Computed properties of Mn2Co2Ni5 (C2/m)

Mn2Co2Ni5 was modelled from Fe2Co2Ni5 (C2/m) by replacing Fe by Mn.

Method
We optimised the atoms and lattice with plane-wave PBEsol in VASP, keeping the symmetry. For comparison we relaxed it with the machine-learned potential MACE-MPA-0.

Computing times, on virtual CPUs of a shared Intel Xeon server
Method | k-points | One run
PBEsol (VASP) | 9×9×6 | not given
MACE-MPA-0 | n/a | under 1 s on 1 CPU
PBEsol+DMFT (w2dynamics) | 10×10×6 | 16 min on 16 CPUs
One run is the wall time to compute the 9-atom cell from scratch, at fixed geometry with those k-points, plus any analysis of its bands, orbitals and charges, which differs between methods. DMFT's k-points and times are for primitive cells, which can have fewer atoms, and one run covers its bands and all the iterations of its loop.

The formation energy's elemental references include antiferromagnetic fcc Mn. The density of states is a broadened average over interpolated bands, and can be 20% or more from the value at the Fermi level itself. The spins were started parallel, and another order may lie lower.

Structure
data_Mn2Co2Ni5
_symmetry_space_group_name_H-M 'C2/m'
_symmetry_Int_Tables_number 12
_cell_length_a 10.627
_cell_length_b 3.408
_cell_length_c 5.6
_cell_angle_alpha 90
_cell_angle_beta 108.33
_cell_angle_gamma 90
loop_
_atom_site_label
_atom_site_fract_x
_atom_site_fract_y
_atom_site_fract_z
Mn1 0.5563 0 0.3285
Co1 0.1144 0 0.6705
Ni1 0 0 0
Ni2 0.2231 0 0.3335
Ni3 0.332 0 0.0013

Properties
Formation energy (eV/atom): PBEsol gives 0.018, MACE-MPA-0 gives −0.026
Spin moment per atom (μB): PBEsol gives 1.24
Volume per atom (Å³): PBEsol gives 10.70, MACE-MPA-0 gives 11.37
Bulk modulus (GPa): MACE-MPA-0 gives 162
Density of states at E_F (states/eV per atom): PBEsol gives 1.47

It has no band gap in PBEsol, and the states at the Fermi level are mainly Ni d, Co d and Mn d. Dynamical mean-field theory (PBEsol+DMFT in w2dynamics; U = 7.3 eV and J = 0.88 eV on Co d; U = 6 eV and J = 0.76 eV on Mn d; U = 8.5 eV and J = 0.93 eV on Ni d) describes the paramagnet at 600 K. Such results depend on U and J. The paramagnet is a metal whose carriers scatter off the localised d electrons of Mn, so no mass enhancement is given. It has unscreened d moments of up to 3.1 μB.

Stability
At 0 K, MACE-MPA-0 finds no imaginary vibration in a supercell of 72 atoms.